Relaxed structures: TiMoSe4

The amount of Nb in TiMoSe4 was varied, by putting it in place of one Ti atom in cells of 54 and 24 atoms. In each cell the atoms and the lattice relaxed.

TiMoSe4 (P-6m2), relaxed in r2SCAN+D3(BJ) (VASP):
{"group": "P-6m2", "cell": {"a": 3.386, "c": 12.816}, "sites": [["Mo", "1c", "1/3", "2/3", 0], ["Se", "2h", "1/3", "2/3", 0.3734], ["Se", "2i", "2/3", "1/3", 0.127], ["Ti", "1f", "2/3", "1/3", 0.5]]}

TiMoSe4 (P-6m2), relaxed in optB88-vdW (CP2K):
{"group": "P-6m2", "cell": {"a": 3.432, "c": 13.069}, "sites": [["Mo", "1c", "1/3", "2/3", 0], ["Se", "2h", "1/3", "2/3", 0.3745], ["Se", "2i", "2/3", "1/3", 0.1269], ["Ti", "1f", "2/3", "1/3", 0.5]]}

Nb substituting for Ti in TiMoSe4 (P-6m2), 11.1% Nb, relaxed in r2SCAN+D3(BJ) (VASP):
{"group": "P-6m2", "cell": {"a": 10.153, "c": 12.832}, "sites": [["Mo", "3j", 0.2222, 0.1111, 0], ["Mo", "3j", 0.2223, 0.4445, 0], ["Mo", "3j", 0.5556, 0.1112, 0], ["Nb", "1b", 0, 0, 0.5], ["Se", "2g", 0, 0, 0.127], ["Se", "2h", "1/3", "2/3", 0.127], ["Se", "2i", "2/3", "1/3", 0.127], ["Se", "6n", 0.2225, 0.445, 0.3736], ["Se", "6n", 0.2238, 0.1119, 0.3719], ["Se", "6n", 0.5555, 0.111, 0.3731], ["Se", "12o", 0, 0.3334, 0.1269], ["Ti", "1d", "1/3", "2/3", 0.5], ["Ti", "1f", "2/3", "1/3", 0.5], ["Ti", "6m", 0.0001, 0.3337, 0.5]]}

Nb substituting for Ti in TiMoSe4 (P-6m2), 11.1% Nb, relaxed in rev-vdW-DF2 (Quantum ESPRESSO):
{"group": "P-6m2", "cell": {"a": 10.142, "c": 12.87}, "sites": [["Mo", "3j", 0.2222, 0.1111, 0], ["Mo", "3j", 0.2223, 0.4445, 0], ["Mo", "3j", 0.5556, 0.1112, 0], ["Nb", "1b", 0, 0, 0.5], ["Se", "2g", 0, 0, 0.1279], ["Se", "2h", "1/3", "2/3", 0.1279], ["Se", "2i", "2/3", "1/3", 0.1279], ["Se", "6n", 0.2224, 0.4449, 0.3726], ["Se", "6n", 0.2243, 0.1122, 0.3709], ["Se", "6n", 0.5555, 0.111, 0.3722], ["Se", "12o", 0, 0.3334, 0.1278], ["Ti", "1d", "1/3", "2/3", 0.5], ["Ti", "1f", "2/3", "1/3", 0.5], ["Ti", "6m", 0.0002, 0.3338, 0.5]]}

Nb substituting for Ti in TiMoSe4 (P-6m2), 11.1% Nb, relaxed in optB88-vdW (CP2K):
{"group": "P-6m2", "cell": {"a": 10.293, "c": 13.088}, "sites": [["Mo", "3j", 0.2222, 0.1111, 0], ["Mo", "3j", 0.2223, 0.4445, 0], ["Mo", "3j", 0.5556, 0.1112, 0], ["Nb", "1b", 0, 0, 0.5], ["Se", "2g", 0, 0, 0.1268], ["Se", "2h", "1/3", "2/3", 0.1268], ["Se", "2i", "2/3", "1/3", 0.1268], ["Se", "6n", 0.2225, 0.4449, 0.3747], ["Se", "6n", 0.2244, 0.1122, 0.3728], ["Se", "6n", 0.5555, 0.111, 0.3744], ["Se", "12o", 0, 0.3334, 0.1267], ["Ti", "1d", "1/3", "2/3", 0.5], ["Ti", "1f", "2/3", "1/3", 0.5], ["Ti", "6m", 0.0001, 0.3336, 0.5]]}

Nb substituting for Ti in TiMoSe4 (P-6m2), 25% Nb, relaxed in r2SCAN+D3(BJ) (VASP):
{"group": "P-6m2", "cell": {"a": 6.764, "c": 12.861}, "sites": [["Mo", "1c", "1/3", "2/3", 0], ["Mo", "3j", 0.3333, 0.1667, 0], ["Nb", "1b", 0, 0, 0.5], ["Se", "2g", 0, 0, 0.1268], ["Se", "2h", "1/3", "2/3", 0.3733], ["Se", "6n", 0, 0.5, 0.1267], ["Se", "6n", 0.3357, 0.1678, 0.3719], ["Ti", "3k", 0.0008, 0.5004, 0.5]]}

Nb substituting for Ti in TiMoSe4 (P-6m2), 25% Nb, relaxed in rev-vdW-DF2 (Quantum ESPRESSO):
{"group": "P-6m2", "cell": {"a": 6.756, "c": 12.904}, "sites": [["Mo", "1c", "1/3", "2/3", 0], ["Mo", "3j", 0.3333, 0.1666, 0], ["Nb", "1b", 0, 0, 0.5], ["Se", "2g", 0, 0, 0.1277], ["Se", "2h", "1/3", "2/3", 0.3723], ["Se", "6n", 0, 0.5, 0.1276], ["Se", "6n", 0.3363, 0.1681, 0.3709], ["Ti", "3k", 0.0012, 0.5006, 0.5]]}

Nb substituting for Ti in TiMoSe4 (P-6m2), 25% Nb, relaxed in optB88-vdW (CP2K):
{"group": "P-6m2", "cell": {"a": 6.859, "c": 13.115}, "sites": [["Mo", "1c", "1/3", "2/3", 0], ["Mo", "3j", 0.3333, 0.1666, 0], ["Nb", "1b", 0, 0, 0.5], ["Se", "2g", 0, 0, 0.1266], ["Se", "2h", "1/3", "2/3", 0.3746], ["Se", "6n", 0, 0.5, 0.1265], ["Se", "6n", 0.3364, 0.1682, 0.3728], ["Ti", "3k", 0.0006, 0.5003, 0.5]]}
